Relaxed structures: Bi2Se2Te

In Bi2Se2Te, one Se atom in 14 was replaced by Si, Ge or I. All runs used one cell of 35 atoms, in which the atoms and the lattice relaxed.

Si substituting for Se in Bi2Se2Te (R-3m), 1 in 14, relaxed in r2SCAN+D3(BJ) (our DFT code):
{"group": "R3", "cell": {"a": 11.2, "c": 29.328}, "sites": [["Bi", "3a", 0, 0, 0.4021], ["Bi", "3a", 0, 0, 0.5935], ["Bi", "9b", 0.0442, 0.8056, 0.0693], ["Bi", "9b", 0.0451, 0.8089, 0.2624], ["Bi", "9b", 0.1447, 0.4257, 0.5937], ["Bi", "9b", 0.148, 0.4356, 0.4135], ["Se", "3a", 0, 0, 0.2109], ["Se", "9b", 0.0459, 0.8112, 0.4558], ["Se", "9b", 0.0468, 0.8197, 0.8739], ["Se", "9b", 0.1437, 0.4294, 0.2101], ["Se", "9b", 0.1466, 0.433, 0.789], ["Si", "3a", 0, 0, 0.7997], ["Te", "3a", 0, 0, 0.9993], ["Te", "9b", 0.0464, 0.8097, 0.6663], ["Te", "9b", 0.1402, 0.4295, 0.9975]]}

Si substituting for Se in Bi2Se2Te (R-3m), 1 in 14, relaxed in rVV10 (our DFT code):
{"group": "R3", "cell": {"a": 11.441, "c": 29.359}, "sites": [["Bi", "3a", 0, 0, 0.4041], ["Bi", "3a", 0, 0, 0.5924], ["Bi", "9b", 0.0449, 0.8067, 0.0712], ["Bi", "9b", 0.0451, 0.8087, 0.2612], ["Bi", "9b", 0.1443, 0.4258, 0.5928], ["Bi", "9b", 0.1462, 0.433, 0.4132], ["Se", "3a", 0, 0, 0.2086], ["Se", "9b", 0.0451, 0.8105, 0.4583], ["Se", "9b", 0.0467, 0.8191, 0.8724], ["Se", "9b", 0.1442, 0.4293, 0.2078], ["Se", "9b", 0.1463, 0.4327, 0.7916], ["Si", "3a", 0, 0, 0.7976], ["Te", "3a", 0, 0, 0.9993], ["Te", "9b", 0.0463, 0.8096, 0.6665], ["Te", "9b", 0.1412, 0.4296, 0.9976]]}

Si substituting for Se in Bi2Se2Te (R-3m), 1 in 14, relaxed in r2SCAN+rVV10 (our DFT code):
{"group": "R3", "cell": {"a": 11.203, "c": 29.254}, "sites": [["Bi", "3a", 0, 0, 0.4067], ["Bi", "3a", 0, 0, 0.598], ["Bi", "9b", 0.0453, 0.2288, 0.2522], ["Bi", "9b", 0.0525, 0.2409, 0.0733], ["Bi", "9b", 0.1388, 0.7107, 0.5974], ["Bi", "9b", 0.1423, 0.7118, 0.4043], ["Se", "3a", 0, 0, 0.7892], ["Se", "9b", 0.0471, 0.2336, 0.8774], ["Se", "9b", 0.048, 0.2375, 0.457], ["Se", "9b", 0.1446, 0.7125, 0.2107], ["Se", "9b", 0.1554, 0.7129, 0.7939], ["Si", "3a", 0, 0, 0.1975], ["Te", "3a", 0, 0, 0.0009], ["Te", "9b", 0.0428, 0.2369, 0.6693], ["Te", "9b", 0.1431, 0.713, 0.0004]]}

Si substituting for Se in Bi2Se2Te (R-3m), 1 in 14, relaxed in HSE06+D3(BJ) (VASP):
{"group": "R3", "cell": {"a": 10.996, "c": 28.523}, "sites": [["Bi", "3a", 0, 0, 0.404], ["Bi", "3a", 0, 0, 0.5925], ["Bi", "9b", 0.0449, 0.8085, 0.2613], ["Bi", "9b", 0.0454, 0.8066, 0.0708], ["Bi", "9b", 0.1436, 0.4252, 0.5932], ["Bi", "9b", 0.1456, 0.433, 0.4129], ["Se", "3a", 0, 0, 0.2083], ["Se", "9b", 0.0457, 0.811, 0.4586], ["Se", "9b", 0.0465, 0.8177, 0.872], ["Se", "9b", 0.1443, 0.4283, 0.2073], ["Se", "9b", 0.1465, 0.4331, 0.7919], ["Si", "3a", 0, 0, 0.7993], ["Te", "3a", 0, 0, 0.999], ["Te", "9b", 0.0464, 0.8104, 0.6664], ["Te", "9b", 0.1397, 0.4294, 0.998]]}

Ge substituting for Se in Bi2Se2Te (R-3m), 1 in 14, relaxed in r2SCAN+D3(BJ) (our DFT code):
{"group": "R3", "cell": {"a": 11.207, "c": 29.477}, "sites": [["Bi", "3a", 0, 0, 0.4022], ["Bi", "3a", 0, 0, 0.5938], ["Bi", "9b", 0.044, 0.8054, 0.069], ["Bi", "9b", 0.045, 0.8086, 0.2624], ["Bi", "9b", 0.1437, 0.4307, 0.4122], ["Bi", "9b", 0.1444, 0.4251, 0.5943], ["Ge", "3a", 0, 0, 0.7975], ["Se", "3a", 0, 0, 0.2112], ["Se", "9b", 0.0461, 0.8118, 0.4554], ["Se", "9b", 0.047, 0.8161, 0.8755], ["Se", "9b", 0.1439, 0.4294, 0.2105], ["Se", "9b", 0.1459, 0.4336, 0.7887], ["Te", "3a", 0, 0, 0.9996], ["Te", "9b", 0.0466, 0.8096, 0.666], ["Te", "9b", 0.141, 0.4289, 0.9979]]}

Ge substituting for Se in Bi2Se2Te (R-3m), 1 in 14, relaxed in rVV10 (our DFT code):
{"group": "R3", "cell": {"a": 11.456, "c": 29.348}, "sites": [["Bi", "3a", 0, 0, 0.4042], ["Bi", "3a", 0, 0, 0.5924], ["Bi", "9b", 0.0447, 0.8072, 0.0716], ["Bi", "9b", 0.0468, 0.8095, 0.2607], ["Bi", "9b", 0.1445, 0.4256, 0.5933], ["Bi", "9b", 0.146, 0.4309, 0.4114], ["Ge", "3a", 0, 0, 0.8024], ["Se", "3a", 0, 0, 0.2083], ["Se", "9b", 0.0461, 0.811, 0.4577], ["Se", "9b", 0.0484, 0.8182, 0.873], ["Se", "9b", 0.1424, 0.4296, 0.2078], ["Se", "9b", 0.1442, 0.4314, 0.7911], ["Te", "3a", 0, 0, 0.9998], ["Te", "9b", 0.0457, 0.8099, 0.6664], ["Te", "9b", 0.1428, 0.4286, 0.9979]]}

Ge substituting for Se in Bi2Se2Te (R-3m), 1 in 14, relaxed in r2SCAN+rVV10 (our DFT code):
{"group": "R3", "cell": {"a": 11.209, "c": 29.44}, "sites": [["Bi", "3a", 0, 0, 0.4024], ["Bi", "3a", 0, 0, 0.5937], ["Bi", "9b", 0.0442, 0.8057, 0.0692], ["Bi", "9b", 0.0449, 0.8084, 0.2623], ["Bi", "9b", 0.1442, 0.4311, 0.4123], ["Bi", "9b", 0.1444, 0.4253, 0.5941], ["Ge", "3a", 0, 0, 0.7981], ["Se", "3a", 0, 0, 0.211], ["Se", "9b", 0.0458, 0.8116, 0.4557], ["Se", "9b", 0.0471, 0.8169, 0.875], ["Se", "9b", 0.1438, 0.4293, 0.2103], ["Se", "9b", 0.1459, 0.4336, 0.7889], ["Te", "3a", 0, 0, 0.9995], ["Te", "9b", 0.0464, 0.8099, 0.6662], ["Te", "9b", 0.1409, 0.429, 0.9979]]}

Ge substituting for Se in Bi2Se2Te (R-3m), 1 in 14, relaxed in HSE06+D3(BJ) (VASP):
{"group": "R3", "cell": {"a": 11.001, "c": 28.469}, "sites": [["Bi", "3a", 0, 0, 0.4039], ["Bi", "3a", 0, 0, 0.5925], ["Bi", "9b", 0.0439, 0.8075, 0.261], ["Bi", "9b", 0.0453, 0.8065, 0.0708], ["Bi", "9b", 0.1437, 0.4249, 0.5932], ["Bi", "9b", 0.1452, 0.4324, 0.4128], ["Ge", "3a", 0, 0, 0.8026], ["Se", "3a", 0, 0, 0.2081], ["Se", "9b", 0.046, 0.8115, 0.4585], ["Se", "9b", 0.0466, 0.8191, 0.8716], ["Se", "9b", 0.144, 0.4279, 0.2072], ["Se", "9b", 0.1462, 0.4333, 0.7917], ["Te", "3a", 0, 0, 0.999], ["Te", "9b", 0.0461, 0.8108, 0.6664], ["Te", "9b", 0.1394, 0.4295, 0.9981]]}

I substituting for Se in Bi2Se2Te (R-3m), 1 in 14, relaxed in r2SCAN+D3(BJ) (our DFT code):
{"group": "R3", "cell": {"a": 11.322, "c": 30.017}, "sites": [["Bi", "3a", 0, 0, 0.4059], ["Bi", "3a", 0, 0, 0.5967], ["Bi", "9b", 0.0428, 0.8062, 0.0713], ["Bi", "9b", 0.0542, 0.8122, 0.2611], ["Bi", "9b", 0.1271, 0.4097, 0.3993], ["Bi", "9b", 0.1448, 0.4291, 0.5971], ["I", "3a", 0, 0, 0.7928], ["Se", "3a", 0, 0, 0.2133], ["Se", "9b", 0.0481, 0.8071, 0.8818], ["Se", "9b", 0.0493, 0.8111, 0.453], ["Se", "9b", 0.1392, 0.4304, 0.786], ["Se", "9b", 0.1423, 0.4294, 0.2134], ["Te", "3a", 0, 0, 0.0004], ["Te", "9b", 0.047, 0.81, 0.6665], ["Te", "9b", 0.1469, 0.4282, 0.0008]]}

I substituting for Se in Bi2Se2Te (R-3m), 1 in 14, relaxed in rVV10 (our DFT code):
{"group": "R3", "cell": {"a": 11.556, "c": 29.767}, "sites": [["Bi", "3a", 0, 0, 0.4052], ["Bi", "3a", 0, 0, 0.5921], ["Bi", "9b", 0.0488, 0.2376, 0.0713], ["Bi", "9b", 0.0509, 0.2572, 0.2659], ["Bi", "9b", 0.1397, 0.7093, 0.5934], ["Bi", "9b", 0.1461, 0.7214, 0.4073], ["I", "3a", 0, 0, 0.2056], ["Se", "3a", 0, 0, 0.79], ["Se", "9b", 0.0427, 0.2366, 0.8773], ["Se", "9b", 0.0457, 0.2371, 0.4566], ["Se", "9b", 0.1399, 0.7152, 0.7879], ["Se", "9b", 0.1441, 0.7159, 0.2103], ["Te", "3a", 0, 0, 0.9996], ["Te", "9b", 0.0526, 0.2384, 0.6659], ["Te", "9b", 0.1434, 0.7137, 0.0001]]}

I substituting for Se in Bi2Se2Te (R-3m), 1 in 14, relaxed in r2SCAN+rVV10 (our DFT code):
{"group": "R3", "cell": {"a": 11.325, "c": 29.985}, "sites": [["Bi", "3a", 0, 0, 0.4059], ["Bi", "3a", 0, 0, 0.5965], ["Bi", "9b", 0.0426, 0.8062, 0.0714], ["Bi", "9b", 0.0542, 0.8122, 0.2611], ["Bi", "9b", 0.127, 0.4096, 0.3994], ["Bi", "9b", 0.1449, 0.429, 0.5971], ["I", "3a", 0, 0, 0.7928], ["Se", "3a", 0, 0, 0.2132], ["Se", "9b", 0.0481, 0.807, 0.8816], ["Se", "9b", 0.0493, 0.8111, 0.4532], ["Se", "9b", 0.1392, 0.4304, 0.7862], ["Se", "9b", 0.1422, 0.4294, 0.2132], ["Te", "3a", 0, 0, 0.0004], ["Te", "9b", 0.047, 0.8101, 0.6665], ["Te", "9b", 0.1472, 0.4282, 0.0008]]}

I substituting for Se in Bi2Se2Te (R-3m), 1 in 14, relaxed in HSE06+D3(BJ) (our DFT code):
{"group": "R3", "cell": {"a": 11.149, "c": 28.924}, "sites": [["Bi", "3a", 0, 0, 0.4075], ["Bi", "3a", 0, 0, 0.5949], ["Bi", "9b", 0.0423, 0.8061, 0.0729], ["Bi", "9b", 0.0549, 0.8131, 0.2598], ["Bi", "9b", 0.1269, 0.4094, 0.4006], ["Bi", "9b", 0.1446, 0.4289, 0.5957], ["I", "3a", 0, 0, 0.7944], ["Se", "3a", 0, 0, 0.2099], ["Se", "9b", 0.0486, 0.8063, 0.8788], ["Se", "9b", 0.0494, 0.8109, 0.4565], ["Se", "9b", 0.1391, 0.4301, 0.7896], ["Se", "9b", 0.1417, 0.4298, 0.2099], ["Te", "3a", 0, 0, 0.0007], ["Te", "9b", 0.0468, 0.8099, 0.6665], ["Te", "9b", 0.149, 0.4283, 0.0006]]}
